Computed properties of TaNb2Cr4Mo (Pmmm)

This crystal was derived from TaNb2W4Mo (Pmmm; itself made from TaW3 by substitution) by replacing W by Cr.

r2SCAN: meta-GGA DFT (our DFT code), gave the structure
HSE06: hybrid DFT (our DFT code), relaxed for itself
PBEsol: plane-wave DFT (our DFT code), relaxed for itself
SevenNet-0: machine-learned potential, relaxed for itself

Computing times, on virtual CPUs of a shared AMD EPYC server
Method | k-points | One run
r2SCAN (our DFT code) | 9×9×6 | 65 s on 1 CPU
r2SCAN (VASP) | 9×9×6 | not given
PBEsol (our DFT code) | 9×9×6 | 52 s on 1 CPU
r2SCAN (our DFT code, second run) | 9×9×6 | 54 s on 1 CPU
rMS-RPBEl (VASP) | 9×9×6 | not given
HSE06 (our DFT code) | 7×7×5 | 2 min on 4 CPUs
SevenNet-0 | n/a | under 1 s on 1 CPU
One run is the wall time to compute the 8-atom cell from scratch, at fixed geometry with those k-points, plus any analysis of its bands, orbitals and charges, which differs between methods.

The properties listed below are for a state with no moment on Cr. HSE06 tends to make a metal's bands too wide and its moments too large, so a GGA is often nearer to measurement. The density of states is a broadened average over interpolated bands, and can be 20% or more from the value at the Fermi level itself.

Orthorhombic, Pmmm (No. 47), with a = 4.275 Å, b = 4.373 Å, c = 6.169 Å
Nb 2s (1/2, 0, 0.246)
Mo 1a (0, 0, 0)
Ta 1h (1/2, 1/2, 1/2)
Cr 2r (0, 1/2, 0.244), 1c (0, 0, 1/2), 1f (1/2, 1/2, 0)

Formation energy (eV/atom): r2SCAN gives 0.270, HSE06 gives 0.677, PBEsol gives 0.124, SevenNet-0 gives 0.142
Volume per atom (Å³): r2SCAN gives 14.42, HSE06 gives 14.26, PBEsol gives 14.13, SevenNet-0 gives 14.94
Bulk modulus (GPa): r2SCAN gives 224, HSE06 gives 228, PBEsol gives 231, SevenNet-0 gives 183
Density of states at E_F (states/eV per atom): r2SCAN gives 0.63, HSE06 gives 0.50, PBEsol gives 0.65
Shear modulus (GPa): r2SCAN gives 79, HSE06 gives 68, PBEsol gives 87, SevenNet-0 gives 22
Debye temperature from elasticity (K): r2SCAN gives 394, HSE06 gives 364, PBEsol gives 410, SevenNet-0 gives 213
Highest phonon at Γ (cm⁻¹): PBEsol gives 300, SevenNet-0 gives 230

It has no band gap in r2SCAN. It has none in HSE06 either.

At 0 K, PBEsol finds no imaginary vibration at the zone centre, though SevenNet-0 finds it unstable, with imaginary vibration in a supercell of 64 atoms (down to 53i cm⁻¹). In r2SCAN it is unstable against its elements.